Crystal record: InBiS2 (P-6m2)

This crystal was derived from InSbS2 (P-6m2; itself made from NbInS2 by substitution) by replacing Sb by Bi.

How was it computed?
We optimised the atoms and lattice with plane-wave PBEsol in our DFT code, keeping the symmetry. For comparison we relaxed it with the machine-learned potential PET-MAD-S 1.6.

Computing times, on virtual CPUs of a shared Intel Xeon (Granite Rapids) server
Method | k-points | One run
PBEsol (our DFT code) | 11×11×4 | 30 s on 1 CPU
r2SCAN (VASP) | 11×11×4 | not given
HSE06 (VASP) | 6×6×2 | not given
PET-MAD-S 1.6 | n/a | under 1 s on 1 CPU
One run is the wall time to compute the 4-atom cell from scratch, at fixed geometry with those k-points, plus any analysis of its bands, orbitals and charges, which differs between methods.

A machine-learned potential finds that this structure, once disturbed, distorts and gains at least 128 meV per atom. The density of states is a broadened average over interpolated bands, and can be 20% or more from the value at the Fermi level itself. The formation energy's elemental references include the S8 molecule. The Fermi velocity is from interpolated bands, which at times puts it 10 to 20% too low.

Where are the atoms?
Hexagonal, P-6m2 (No. 187), with a = 3.825 Å, c = 8.798 Å
S 2g (0, 0, 0.304)
In 1a (0, 0, 0)
Bi 1d (1/3, 2/3, 1/2)

What does the calculation predict?
Formation energy (eV/atom): PBEsol gives −0.123, PET-MAD-S 1.6 gives −0.159
Volume per atom (Å³): PBEsol gives 27.87, PET-MAD-S 1.6 gives 28.82
Density of states at E_F (states/eV per atom): PBEsol gives 0.22
Highest phonon at Γ (cm⁻¹): PBEsol gives 271, PET-MAD-S 1.6 gives 287
Mean Fermi velocity (10⁵ m/s): PBEsol gives 4.1

It has no band gap in PBEsol, and the states at the Fermi level are mainly In p and S p.

What is known of its stability?
At 0 K, PBEsol finds it unstable, with imaginary vibration at the zone centre (down to 49i cm⁻¹).